Relaxed structures: TaC

In TaC, one Ta atom in 27 was replaced by Ag, Cd or In. All runs used one cell of 54 atoms, in which the atoms and the lattice relaxed.

TaC (Fm-3m), relaxed in HSE03:
{"group": "Fm-3m", "cell": {"a": 4.451}, "sites": [["C", "4b", 0, 0, 0.5], ["Ta", "4a", 0, 0, 0]]}

Ag substituting for Ta in TaC (Fm-3m), 1 in 27, relaxed in r2SCAN:
{"group": "Fm-3m", "cell": {"a": 13.416}, "sites": [["Ag", "4a", 0, 0, 0], ["C", "4b", 0, 0, 0.5], ["C", "24e", 0, 0, 0.1748], ["C", "32f", 0.1663, 0.1663, 0.1663], ["C", "48i", 0, 0.1669, 0.3331], ["Ta", "24e", 0, 0, 0.3388], ["Ta", "32f", 0.1672, 0.1672, 0.3328], ["Ta", "48h", 0, 0.1655, 0.1655]]}

Ag substituting for Ta in TaC (Fm-3m), 1 in 27, relaxed in PBEsol:
{"group": "Fm-3m", "cell": {"a": 13.344}, "sites": [["Ag", "4a", 0, 0, 0], ["C", "4b", 0, 0, 0.5], ["C", "24e", 0, 0, 0.1738], ["C", "32f", 0.1663, 0.1663, 0.1663], ["C", "48i", 0, 0.1667, 0.3333], ["Ta", "24e", 0, 0, 0.3381], ["Ta", "32f", 0.167, 0.167, 0.333], ["Ta", "48h", 0, 0.1659, 0.1659]]}

Ag substituting for Ta in TaC (Fm-3m), 1 in 27, relaxed in r2SCAN+SOC:
{"group": "Fm-3m", "cell": {"a": 13.409}, "sites": [["Ag", "4a", 0, 0, 0], ["C", "4b", 0, 0, 0.5], ["C", "24e", 0, 0, 0.1748], ["C", "32f", 0.1664, 0.1664, 0.1664], ["C", "48i", 0, 0.167, 0.333], ["Ta", "24e", 0, 0, 0.3389], ["Ta", "32f", 0.167, 0.167, 0.333], ["Ta", "48h", 0, 0.1654, 0.1654]]}

Ag substituting for Ta in TaC (Fm-3m), 1 in 27, relaxed in HSE06:
{"group": "Fm-3m", "cell": {"a": 13.377}, "sites": [["Ag", "4a", 0, 0, 0], ["C", "4b", 0, 0, 0.5], ["C", "24e", 0, 0, 0.1753], ["C", "32f", 0.1663, 0.1663, 0.1663], ["C", "48i", 0, 0.1669, 0.3331], ["Ta", "24e", 0, 0, 0.3392], ["Ta", "32f", 0.1675, 0.1675, 0.3325], ["Ta", "48h", 0, 0.1653, 0.1653]]}

Ag substituting for Ta in TaC (Fm-3m), 1 in 27, relaxed in HSE03:
{"group": "Fm-3m", "cell": {"a": 13.383}, "sites": [["Ag", "4a", 0, 0, 0], ["C", "4b", 0, 0, 0.5], ["C", "24e", 0, 0, 0.1751], ["C", "32f", 0.1663, 0.1663, 0.1663], ["C", "48i", 0, 0.1669, 0.3331], ["Ta", "24e", 0, 0, 0.339], ["Ta", "32f", 0.1673, 0.1673, 0.3327], ["Ta", "48h", 0, 0.1654, 0.1654]]}

Cd substituting for Ta in TaC (Fm-3m), 1 in 27, relaxed in r2SCAN:
{"group": "Fm-3m", "cell": {"a": 13.422}, "sites": [["C", "4b", 0, 0, 0.5], ["C", "24e", 0, 0, 0.1739], ["C", "32f", 0.1658, 0.1658, 0.1658], ["C", "48i", 0, 0.1664, 0.3336], ["Cd", "4a", 0, 0, 0], ["Ta", "24e", 0, 0, 0.3375], ["Ta", "32f", 0.1682, 0.1682, 0.3318], ["Ta", "48h", 0, 0.167, 0.167]]}

Cd substituting for Ta in TaC (Fm-3m), 1 in 27, relaxed in PBEsol:
{"group": "Fm-3m", "cell": {"a": 13.351}, "sites": [["C", "4b", 0, 0, 0.5], ["C", "24e", 0, 0, 0.1733], ["C", "32f", 0.1661, 0.1661, 0.1661], ["C", "48i", 0, 0.1664, 0.3336], ["Cd", "4a", 0, 0, 0], ["Ta", "24e", 0, 0, 0.3371], ["Ta", "32f", 0.1675, 0.1675, 0.3325], ["Ta", "48h", 0, 0.167, 0.167]]}

Cd substituting for Ta in TaC (Fm-3m), 1 in 27, relaxed in r2SCAN+SOC:
{"group": "Fm-3m", "cell": {"a": 13.415}, "sites": [["C", "4b", 0, 0, 0.5], ["C", "24e", 0, 0, 0.1739], ["C", "32f", 0.1657, 0.1657, 0.1657], ["C", "48i", 0, 0.1664, 0.3336], ["Cd", "4a", 0, 0, 0], ["Ta", "24e", 0, 0, 0.3375], ["Ta", "32f", 0.1682, 0.1682, 0.3318], ["Ta", "48h", 0, 0.1671, 0.1671]]}

Cd substituting for Ta in TaC (Fm-3m), 1 in 27, relaxed in HSE06:
{"group": "Fm-3m", "cell": {"a": 13.381}, "sites": [["C", "4b", 0, 0, 0.5], ["C", "24e", 0, 0, 0.1739], ["C", "32f", 0.1656, 0.1656, 0.1656], ["C", "48i", 0, 0.1664, 0.3336], ["Cd", "4a", 0, 0, 0], ["Ta", "24e", 0, 0, 0.3377], ["Ta", "32f", 0.1684, 0.1684, 0.3316], ["Ta", "48h", 0, 0.1671, 0.1671]]}

Cd substituting for Ta in TaC (Fm-3m), 1 in 27, relaxed in HSE03:
{"group": "Fm-3m", "cell": {"a": 13.388}, "sites": [["C", "4b", 0, 0, 0.5], ["C", "24e", 0, 0, 0.1739], ["C", "32f", 0.1657, 0.1657, 0.1657], ["C", "48i", 0, 0.1664, 0.3336], ["Cd", "4a", 0, 0, 0], ["Ta", "24e", 0, 0, 0.3376], ["Ta", "32f", 0.1683, 0.1683, 0.3317], ["Ta", "48h", 0, 0.167, 0.167]]}

In substituting for Ta in TaC (Fm-3m), 1 in 27, relaxed in r2SCAN:
{"group": "Fm-3m", "cell": {"a": 13.419}, "sites": [["C", "4b", 0, 0, 0.5], ["C", "24e", 0, 0, 0.1712], ["C", "32f", 0.1656, 0.1656, 0.1656], ["C", "48i", 0, 0.1659, 0.3341], ["In", "4a", 0, 0, 0], ["Ta", "24e", 0, 0, 0.3359], ["Ta", "32f", 0.1682, 0.1682, 0.3318], ["Ta", "48h", 0, 0.1684, 0.1684]]}

In substituting for Ta in TaC (Fm-3m), 1 in 27, relaxed in PBEsol:
{"group": "Fm-3m", "cell": {"a": 13.35}, "sites": [["C", "4b", 0, 0, 0.5], ["C", "24e", 0, 0, 0.171], ["C", "32f", 0.166, 0.166, 0.166], ["C", "48i", 0, 0.166, 0.334], ["In", "4a", 0, 0, 0], ["Ta", "24e", 0, 0, 0.3357], ["Ta", "32f", 0.1675, 0.1675, 0.3325], ["Ta", "48h", 0, 0.1682, 0.1682]]}

In substituting for Ta in TaC (Fm-3m), 1 in 27, relaxed in r2SCAN+SOC:
{"group": "Fm-3m", "cell": {"a": 13.413}, "sites": [["C", "4b", 0, 0, 0.5], ["C", "24e", 0, 0, 0.1712], ["C", "32f", 0.1655, 0.1655, 0.1655], ["C", "48i", 0, 0.1658, 0.3342], ["In", "4a", 0, 0, 0], ["Ta", "24e", 0, 0, 0.3357], ["Ta", "32f", 0.1683, 0.1683, 0.3317], ["Ta", "48h", 0, 0.1685, 0.1685]]}

In substituting for Ta in TaC (Fm-3m), 1 in 27, relaxed in HSE06:
{"group": "Fm-3m", "cell": {"a": 13.379}, "sites": [["C", "4b", 0, 0, 0.5], ["C", "24e", 0, 0, 0.1711], ["C", "32f", 0.1654, 0.1654, 0.1654], ["C", "48i", 0, 0.1658, 0.3342], ["In", "4a", 0, 0, 0], ["Ta", "24e", 0, 0, 0.3358], ["Ta", "32f", 0.1683, 0.1683, 0.3317], ["Ta", "48h", 0, 0.1684, 0.1684]]}

In substituting for Ta in TaC (Fm-3m), 1 in 27, relaxed in HSE03:
{"group": "Fm-3m", "cell": {"a": 13.385}, "sites": [["C", "4b", 0, 0, 0.5], ["C", "24e", 0, 0, 0.1711], ["C", "32f", 0.1656, 0.1656, 0.1656], ["C", "48i", 0, 0.1659, 0.3341], ["In", "4a", 0, 0, 0], ["Ta", "24e", 0, 0, 0.3359], ["Ta", "32f", 0.1682, 0.1682, 0.3318], ["Ta", "48h", 0, 0.1683, 0.1683]]}
